Relaxed structures: Ag2CdSnS4

In Ag2CdSnS4, one Ag atom in 8 was replaced by Li, Zn or Pb. All runs used one cell of 32 atoms, in which the atoms and the lattice relaxed.

Ag2CdSnS4 (Pmn21), relaxed in r2SCAN:
{"group": "Pmn2_1", "cell": {"a": 8.053, "b": 7.213, "c": 6.774}, "sites": [["Ag", "4b", 0.2465, 0.1713, 0.0012], ["Cd", "2a", 0, 0.3463, 0.4862], ["S", "2a", 0, 0.3554, 0.8642], ["S", "2a", 0, 0.6719, 0.3457], ["S", "4b", 0.2425, 0.8358, 0.8751], ["Sn", "2a", 0, 0.6682, 0.9892]]}

Ag2CdSnS4 (Pmn21), relaxed in r2SCANh:
{"group": "Pmn2_1", "cell": {"a": 8.042, "b": 7.222, "c": 6.765}, "sites": [["Ag", "4b", 0.2463, 0.1706, 0.0005], ["Cd", "2a", 0, 0.3469, 0.4864], ["S", "2a", 0, 0.3575, 0.8641], ["S", "2a", 0, 0.671, 0.3447], ["S", "4b", 0.2422, 0.8343, 0.8761], ["Sn", "2a", 0, 0.6683, 0.9894]]}

Li substituting for Ag in Ag2CdSnS4 (Pmn21), 1 in 8, relaxed in r2SCAN:
32
Lattice="-0.01 7.1903 6.7466 0.005 -7.19 6.7463 8.042 -0.0084 6.7434" pbc="T T T"
Ag 2.018 1.146 3.408
Cd 0.021 -2.487 3.487
S 2.089 -1.226 4.333
S 0.002 2.379 4.396
Sn 0.021 -4.793 6.81
Li 1.995 -1.232 6.809
Ag 6.054 -1.244 6.755
Cd 4.007 2.492 6.828
S 1.94 1.139 7.535
S 1.957 -6.005 7.613
S 0.068 -2.519 7.613
S 6.096 1.199 7.578
S -0.005 4.631 7.675
S 3.961 -2.319 7.754
Ag 2.032 1.232 10.054
Ag 6.009 1.223 10.109
Cd 0.004 -2.47 10.171
Sn 4.01 -2.377 10.168
Sn 4.014 4.795 10.214
S 4.005 -4.632 11.012
S 2.07 -1.17 10.963
S 5.971 -1.194 10.954
S 4.013 2.532 11.03
S 5.974 6.003 10.963
S -0.001 2.341 11.146
Ag 6.063 -1.261 13.498
Ag 1.971 -1.219 13.486
Sn 8.035 2.375 13.552
Cd 4.011 2.505 13.587
S 6.077 1.179 14.322
S 4.006 -2.357 14.547
Ag 5.979 1.23 16.855

Li substituting for Ag in Ag2CdSnS4 (Pmn21), 1 in 8, relaxed in PBEsol:
32
Lattice="-0.0096 7.081 6.6788 0.003 -7.0749 6.6722 7.9889 -0.004 6.6715" pbc="T T T"
Cd 0.019 -2.435 3.441
Ag 2.003 1.155 3.367
S 2.062 -1.177 4.277
S 0.001 2.32 4.32
Sn 0.018 -4.724 6.74
Li 1.977 -1.198 6.725
Ag 5.981 -1.234 6.677
Cd 3.989 2.451 6.756
S 1.957 -5.941 7.547
S 0.062 -2.443 7.536
S 1.942 1.13 7.491
S 6.041 1.152 7.521
S 3.93 -2.273 7.647
Ag 2.005 1.219 9.964
Ag 5.973 1.222 10.004
Cd 0.002 -2.42 10.068
Sn 3.984 -2.34 10.067
Sn 3.991 4.723 10.101
S 3.982 -4.609 10.89
S 2.041 -1.129 10.873
S 5.945 -1.146 10.859
S 3.983 2.447 10.905
S 5.948 5.938 10.87
S -0.005 2.294 10.998
Ag 1.969 -1.218 13.351
Ag 6.038 -1.237 13.351
Sn 7.979 2.357 13.413
Cd 3.981 2.457 13.441
S 6.024 1.145 14.192
S 7.971 4.62 14.254
S 3.995 -2.289 14.352
Ag 5.951 1.227 16.675

Li substituting for Ag in Ag2CdSnS4 (Pmn21), 1 in 8, relaxed in r2SCANh:
32
Lattice="-0.0095 7.1958 6.7369 0.0048 -7.1968 6.738 8.0329 -0.0087 6.7347" pbc="T T T"
Ag 2.017 1.145 3.406
Cd 0.021 -2.492 3.484
S 2.09 -1.235 4.325
S 0.001 2.388 4.397
Sn 0.02 -4.797 6.801
Li 1.992 -1.234 6.801
Ag 6.05 -1.242 6.751
Cd 4.001 2.494 6.818
S 1.934 1.142 7.516
S 1.951 -6 7.597
S 0.071 -2.532 7.602
S 6.092 1.21 7.561
S 3.954 -2.325 7.75
S -0.003 4.62 7.666
Ag 2.033 1.228 10.043
Ag 6.001 1.218 10.1
Cd 0.004 -2.476 10.156
Sn 4.006 -2.38 10.154
Sn 4.009 4.799 10.2
S 2.07 -1.181 10.942
S 5.961 -1.206 10.934
S 5.964 5.997 10.941
S 4.001 -4.623 10.999
S 4.009 2.547 11.015
S 0.001 2.349 11.138
Ag 6.056 -1.258 13.486
Ag 1.968 -1.216 13.471
Sn 8.027 2.375 13.533
Cd 4.006 2.511 13.569
S 6.072 1.19 14.297
S 4 -2.368 14.535
Ag 5.973 1.225 16.838

Li substituting for Ag in Ag2CdSnS4 (Pmn21), 1 in 8, relaxed in HSE06:
32
Lattice="-0.0069 7.2277 6.7526 0.0022 -7.227 6.7518 8.0721 -0.0048 6.7494" pbc="T T T"
Ag 2.027 1.154 3.422
Cd 0.018 -2.504 3.484
S 2.101 -1.249 4.323
S 0.001 2.399 4.41
Sn 0.018 -4.811 6.815
Li 2.001 -1.237 6.815
Ag 6.063 -1.239 6.774
Sn -0.003 2.401 6.814
Cd 4.022 2.51 6.831
S 1.942 1.162 7.53
S 1.956 -6.01 7.607
S 0.074 -2.545 7.617
S 6.128 1.232 7.576
S -0.003 4.642 7.675
S 3.964 -2.338 7.769
Ag 2.038 1.223 10.076
Ag 6.033 1.223 10.133
Cd 0.002 -2.493 10.178
Sn 4.024 -2.395 10.175
Sn 4.028 4.819 10.219
S 4.024 -4.64 11.019
S 2.081 -1.203 10.962
S 5.983 -1.221 10.952
S 4.026 2.564 11.034
S 5.989 6.01 10.962
S 0.004 2.369 11.165
Ag 1.985 -1.214 13.512
Ag 6.09 -1.25 13.523
Cd 4.026 2.528 13.593
S 6.108 1.216 14.326
S 4.025 -2.379 14.565
Ag 6.015 1.228 16.885

Zn substituting for Ag in Ag2CdSnS4 (Pmn21), 1 in 8, relaxed in r2SCAN:
32
Lattice="-0.0074 7.1456 6.7394 0.011 -7.152 6.7461 8.1476 -0.0138 6.7449" pbc="T T T"
Ag 2.005 1.146 3.44
S 2.103 -1.239 4.418
Sn 0.071 -4.765 6.797
Zn 2.046 -1.255 6.806
Ag 6.191 -1.239 6.77
Cd 4.1 2.424 6.8
S 2.01 1.022 7.49
S 2.018 -5.962 7.646
S 0.116 -2.384 7.564
S 6.205 1.21 7.572
S 3.987 -2.265 7.694
S 0.016 4.619 7.68
Ag 2.074 1.206 10.015
Ag 6.097 1.212 10.096
Cd 8.118 -2.473 10.232
Cd 0.008 -2.41 10.169
Sn 4.029 -2.359 10.18
Sn 4.091 4.743 10.235
S 4.052 -4.637 10.986
S 2.086 -1.163 10.985
S 6.018 -1.198 10.956
S 4.062 2.469 11.018
S 6.049 5.971 10.966
S 0.046 2.322 11.107
S 8.127 2.371 11.098
Ag 6.071 -1.259 13.509
Ag 2.017 -1.216 13.515
Sn 8.124 2.324 13.537
Cd 4.07 2.444 13.565
S 6.128 1.168 14.34
S 4.043 -2.389 14.556
Ag 6.095 1.252 16.874

Zn substituting for Ag in Ag2CdSnS4 (Pmn21), 1 in 8, relaxed in PBEsol:
32
Lattice="-0.0068 7.0433 6.6681 0.0087 -7.0439 6.6688 8.0857 -0.0091 6.6696" pbc="T T T"
Ag 1.996 1.162 3.404
S 2.07 -1.184 4.352
Sn 0.064 -4.709 6.726
Zn 2.025 -1.223 6.719
Ag 6.105 -1.231 6.684
Cd 4.076 2.39 6.727
S 2.002 1.026 7.441
S 0.102 -2.319 7.485
S 6.138 1.157 7.513
S 2.016 -5.908 7.58
S 3.961 -2.224 7.579
S 0 4.613 7.584
Ag 2.044 1.181 9.92
Ag 6.046 1.214 9.992
Cd 0.013 -2.365 10.057
Cd 8.056 -2.423 10.114
Sn 4.003 -2.324 10.073
Sn 4.065 4.68 10.115
S 4.031 -4.617 10.862
S 2.058 -1.127 10.897
S 5.991 -1.148 10.857
S 8.063 2.32 10.947
S 4.022 2.391 10.883
S 6.023 5.914 10.86
S 0.043 2.274 10.954
Ag 2.011 -1.217 13.381
Ag 6.052 -1.235 13.358
Sn 8.054 2.312 13.39
Cd 4.028 2.406 13.408
S 6.065 1.141 14.197
S 4.034 -2.321 14.349
Ag 6.06 1.249 16.682

Pb substituting for Ag in Ag2CdSnS4 (Pmn21), 1 in 8, relaxed in r2SCAN:
32
Lattice="-0.0063 7.3669 6.9617 -0.1115 -7.2121 6.7959 7.9741 0.1363 6.8075" pbc="T T T"
Ag 2.107 1.33 3.391
S 2.089 -1.225 3.88
S 0.067 2.377 4.637
Pb 1.429 -0.927 6.623
Ag 5.672 -1.131 6.656
Cd 4.063 2.637 6.952
S 1.923 -6.013 7.642
S 3.626 -2.184 7.681
S 6.046 1.198 7.732
S 1.929 1.579 7.991
Cd 7.895 -2.412 10.204
Sn 4.012 -2.267 10.302
Ag 6.065 1.318 10.277
Sn 4.105 4.94 10.267
Cd 0.009 -2.465 10.543
Ag 2.012 1.33 10.554
S 5.973 6.233 11.106
S 3.902 -4.602 11.227
S 2.008 -1.095 11.234
S 6.037 -1.032 11.234
S 4.079 2.711 11.191
S -0.06 2.522 11.474
Sn 7.863 -4.783 13.741
Cd 3.889 2.81 13.747
Ag 1.795 -1.108 13.787
Ag 5.968 -0.893 13.752
Sn 7.912 2.74 13.848
S 5.965 1.512 14.635
S 7.778 5.014 14.609
S 3.945 -2.208 14.653
S 7.689 -2.612 14.793
Ag 5.867 1.517 17.191

Pb substituting for Ag in Ag2CdSnS4 (Pmn21), 1 in 8, relaxed in PBEsol:
32
Lattice="-0.0172 7.2396 6.8686 -0.0952 -7.1031 6.7216 7.925 0.1117 6.7275" pbc="T T T"
Ag 2.059 1.297 3.373
S 2.071 -1.201 3.812
S 0.053 2.321 4.526
Pb 1.411 -0.907 6.527
Ag 5.642 -1.162 6.608
Cd 4.037 2.583 6.845
S 1.923 -5.953 7.592
S 3.617 -2.167 7.601
S 5.971 1.135 7.653
S 1.932 1.55 7.905
Cd 7.851 -2.408 10.081
Ag 6.02 1.288 10.139
Sn 4.092 4.836 10.137
Sn 3.984 -2.237 10.192
Cd 0.016 -2.403 10.439
Ag 1.999 1.313 10.404
S 5.94 6.147 11.012
S 3.892 -4.589 11.066
S 1.993 -1.053 11.147
S 6.025 -1.014 11.1
S 4.055 2.594 11.056
S -0.06 2.433 11.291
Sn 7.817 -4.745 13.583
Ag 5.988 -0.928 13.573
Cd 3.858 2.718 13.588
Ag 1.809 -1.123 13.654
Sn 7.853 2.664 13.668
S 3.949 -2.163 14.438
S 7.728 4.951 14.415
S 5.912 1.422 14.468
S 7.631 -2.569 14.639
Ag 5.844 1.47 16.967

Pb substituting for Ag in Ag2CdSnS4 (Pmn21), 1 in 8, relaxed in HSE06:
32
Lattice="-0.0104 7.4152 6.9401 -0.1021 -7.2811 6.7978 8.0502 0.1186 6.8014" pbc="T T T"
Ag 2.105 1.326 3.414
S 2.093 -1.256 3.928
S 0.046 2.419 4.613
Ag 5.834 -1.137 6.71
Pb 1.61 -1.004 6.714
Cd 4.107 2.678 6.922
S 1.927 -6.051 7.636
S 3.8 -2.294 7.739
S 6.105 1.249 7.707
S 1.957 1.613 7.933
Cd 7.96 -2.445 10.219
Sn 3.992 -2.3 10.331
Ag 6.086 1.328 10.289
Sn 4.101 4.964 10.266
Cd -0.058 -2.495 10.515
Ag 1.985 1.342 10.514
S 5.977 6.239 11.095
S 3.949 -4.639 11.193
S 1.963 -1.118 11.172
S 6.041 -1.08 11.157
S 4.074 2.732 11.17
Sn 7.949 -4.842 13.723
Ag 1.849 -1.127 13.75
Ag 6.037 -0.971 13.696
Cd 3.954 2.746 13.734
Sn 7.996 2.723 13.815
S 6.064 1.477 14.582
S 7.905 4.986 14.595
S 7.802 -2.655 14.735
S 3.993 -2.246 14.658
Ag 5.92 1.473 17.163
S 7.967 2.662 18.252
